Computed properties of MgZnSi2O6 (C2/c)

MgZnSi2O6 was built from CaCoSi2O6 (C2/c) by replacing Co by Zn, then replacing Ca by Mg.

Method
PBEsol: plane-wave DFT (VASP), gave the structure
HSE06@PBE: hybrid DFT (GPAW), at the PBEsol geometry

Computing times, on virtual CPUs of a shared server
Method | k-points | One run
PBEsol (VASP) | 3×3×4 | not given
HSE06@PBE (GPAW) | 2×2×2 | 4.4 min on 4 CPUs
One run is the wall time to compute the 20-atom cell from scratch, at fixed geometry with those k-points, plus any analysis of its bands, orbitals and charges, which differs between methods.

An atom moved by 1.7 Å as the cell relaxed, so its bonds may not be those that it was built with. The cell's proportions changed by 38% as it relaxed. The relaxed crystal lies within 0.1 Å of the higher symmetry Ibam. In a test of crystals so near a higher symmetry, about one in twenty had stopped over 1 meV per atom short of its minimum. The HSE06@PBE k-mesh misses a band edge, which was reached by a step of 0.09 eV along the PBEsol bands.

Structure
The crystal is monoclinic (C2/c). Its primitive cell in extended XYZ format, in Å:
20
Lattice="5.427 -5.4467 -0.5957 5.427 5.4467 -0.5957 -2.1962 0 4.9942" pbc="T T T"
O 0.581 -0.132 4.529
O 6.979 -0.132 1.771
O 8.077 0.132 -0.726
O 1.679 0.132 2.032
O 3.396 -1.787 1.5
O 6.36 -1.787 -0.194
O 5.262 1.787 2.303
O 2.297 1.787 3.997
O 5.256 -3.646 2.317
O 2.303 -3.646 3.983
O 6.354 3.646 -0.18
O 3.402 3.646 1.486
Si 2.198 -0.89 0.863
Si 7.557 -0.89 0.443
Si 1.1 0.89 3.36
Si 6.459 0.89 2.94
Mg 3.78 -2.718 3.15
Mg 4.878 2.718 0.653
Zn 4.878 -2.716 0.653
Zn 3.78 2.716 3.15

Properties
Property | PBEsol | HSE06@PBE
Band gap (eV) | 3.90 | 5.85
Formation energy (eV/atom) | −2.587 | n/a
Volume per atom (Å³) | 14.05 | n/a

In PBEsol the gap is indirect; the valence edge is mainly O p; the conduction edge is mainly O s and Zn s.

Stability
At 0 K, the machine-learned potential SevenNet-0 finds no imaginary vibration in a supercell of 40 atoms.